Relaxed structures: InScO3

Biaxial strain was applied to InScO3 in the (010) plane. Positive strain is tensile. Indices refer to the conventional cell of the ordered crystal (C2/m). The atoms and the rest of the lattice relaxed, so that the only stress is the imposed one.

InScO3 (C2/m), +1% biaxial strain in the (010) plane, relaxed in PBE (VASP):
{"group": "C2/m", "cell": {"a": 12.222, "b": 3.232, "c": 6.971, "beta": 105.97}, "sites": [["In", "4i", 0.1364, 0, 0.8241], ["O", "4i", 0.0221, 0.5, 0.7851], ["O", "4i", 0.1616, 0, 0.5251], ["O", "4i", 0.2062, 0, 0.1479], ["Sc", "4i", 0.1484, 0.5, 0.3335]]}

InScO3 (C2/m), +2% biaxial strain in the (010) plane, relaxed in PBE (VASP):
{"group": "C2/m", "cell": {"a": 12.343, "b": 3.213, "c": 7.04, "beta": 105.97}, "sites": [["In", "4i", 0.1371, 0, 0.8238], ["O", "4i", 0.0221, 0.5, 0.7833], ["O", "4i", 0.1625, 0, 0.5253], ["O", "4i", 0.2063, 0, 0.1473], ["Sc", "4i", 0.1482, 0.5, 0.3339]]}

InScO3 (C2/m), +3% biaxial strain in the (010) plane, relaxed in PBE (VASP):
{"group": "C2/m", "cell": {"a": 12.464, "b": 3.195, "c": 7.109, "beta": 105.97}, "sites": [["In", "4i", 0.138, 0, 0.8234], ["O", "4i", 0.0222, 0.5, 0.7817], ["O", "4i", 0.1631, 0, 0.5251], ["O", "4i", 0.2067, 0, 0.147], ["Sc", "4i", 0.1478, 0.5, 0.3344]]}

InScO3 (C2/m), +3% biaxial strain in the (010) plane, other dimensions held, relaxed in PBE (VASP):
{"group": "C2/m", "cell": {"a": 12.464, "b": 3.253, "c": 7.109, "beta": 105.97}, "sites": [["In", "4i", 0.1372, 0, 0.8238], ["O", "4i", 0.0227, 0.5, 0.7794], ["O", "4i", 0.1636, 0, 0.5252], ["O", "4i", 0.2056, 0, 0.1466], ["Sc", "4i", 0.148, 0.5, 0.3359]]}
